Hf2Zr3MoN6 (Cm)

The starting structure is that of HfN (P6_3/mmc), with 1/2 of the Hf replaced by Zr and 1/6 of the Hf replaced by Mo in one ordered arrangement.

We optimised the atoms and lattice with plane-wave PBE in Quantum ESPRESSO, keeping the symmetry. For comparison we relaxed it with the machine-learned potential PET-OMat-S.

Computing times, on virtual CPUs of a shared server
Method | k-points | One run
PBE (Quantum ESPRESSO) | 10×10×4 | 3.4 min on 16 CPUs
PET-OMat-S | n/a | under 1 s on 1 CPU
One run is the wall time to compute the 12-atom cell from scratch, at fixed geometry with those k-points, plus any analysis of its bands, orbitals and charges, which differs between methods.

The density of states is a broadened average over interpolated bands, and can be 20% or more from the value at the Fermi level itself. The k-mesh alone can make changes of about 3% in the density of states, so its trend here is hardly resolved.

{"space_group": "Cm (No. 8)", "abc_angstrom": [12.277, 3.121, 7.721], "angles": [90, 109.67, 90], "sites": [["N", "2a", 0.994, 0, 0.9963], ["N", "2a", 0.833, 0, 0.1585], ["N", "2a", 0.3348, 0, 0.6758], ["N", "2a", 0.1721, 0, 0.8379], ["N", "2a", 0.6648, 0, 0.3349], ["N", "2a", 0.5012, 0, 0.4962], ["Zr", "2a", 0.6388, 0, 0.0285], ["Zr", "2a", 0.9728, 0, 0.6924], ["Zr", "2a", 0.3044, 0, 0.3608], ["Mo", "2a", 0.3612, 0, 0.9734], ["Hf", "2a", 0.6977, 0, 0.6461], ["Hf", "2a", 0.0251, 0, 0.2994]]}

At 0 K, PET-OMat-S finds no imaginary vibration in a supercell of 24 atoms.

Property | Method and value
Formation energy (eV/atom) | PBE gives −1.454, PET-OMat-S gives −1.519
Volume per atom (Å³) | PBE gives 11.61, PET-OMat-S gives 11.59
Bulk modulus (GPa) | PET-OMat-S gives 250
Density of states within 0.4 eV of E_F (states/eV per atom) | PBE gives 0.37

It has no band gap in PBE.